Computed properties of Ba2N2Cl (C2/c)

This crystal was modelled from Sr2N2Cl (C2/c) by replacing Sr by Ba.

We optimised the atoms and lattice with plane-wave r2SCAN, keeping the symmetry. For comparison we relaxed it with the hybrid HSE06 and PBEsol.

Computing times, on virtual CPUs of a shared AMD EPYC server
Method | k-points | One run
r2SCAN | 9×9×5 | 2.5 min on 1 CPU
PBEsol | 9×9×5 | 1.7 min on 1 CPU
r2SCAN+D3(BJ)-ATM | 9×9×5 | 1.8 min on 1 CPU
HSE06 | 9×9×5 | 53 s on 12 CPUs
One run is the wall time to compute the 10-atom cell from scratch, at fixed geometry with those k-points, plus any analysis of its bands, orbitals and charges, which differs between methods.

HSE06 tends to make a metal's bands too wide and its moments too large, so a GGA is often nearer to measurement. The density of states is a broadened average over interpolated bands, and can be 20% or more from the value at the Fermi level itself. A review of the runs doubts the band gap and density of states from HSE06, as a missing or small moment may come from starting with too little spin, or none.

The crystal is monoclinic (C2/c). Its primitive cell in extended XYZ format, in Å:
10
Lattice="2.1665 7.7843 0.036 -2.1665 7.7843 0.036 0 -1.4681 7.0095" pbc="T T T"
N 0.62 10.533 3.733
N -0.62 3.568 3.348
N 0.62 2.834 6.853
N -0.62 11.267 0.229
Cl -0.931 7.417 1.788
Cl 0.931 6.683 5.293
Ba 1.271 9.823 1.112
Ba -1.271 4.278 5.969
Ba 1.271 5.012 2.464
Ba -1.271 9.089 4.617

Property | Method and value
Formation energy (eV/atom) | r2SCAN gives −1.438, HSE06 gives −1.235, PBEsol gives −1.351
Volume per atom (Å³) | r2SCAN gives 23.67, HSE06 gives 23.72, PBEsol gives 22.63
Bulk modulus (GPa) | PBEsol gives 43
Density of states within 0.4 eV of E_F (states/eV per atom) | r2SCAN gives 0.40, HSE06 gives 0.16, PBEsol gives 0.39
Shear modulus (GPa) | PBEsol gives 21
Debye temperature from elasticity (K) | PBEsol gives 244

It has no band gap in r2SCAN, and the states at the Fermi level are mainly N p. It has none in HSE06 either.

At 0 K, r2SCAN finds no imaginary vibration at the zone centre.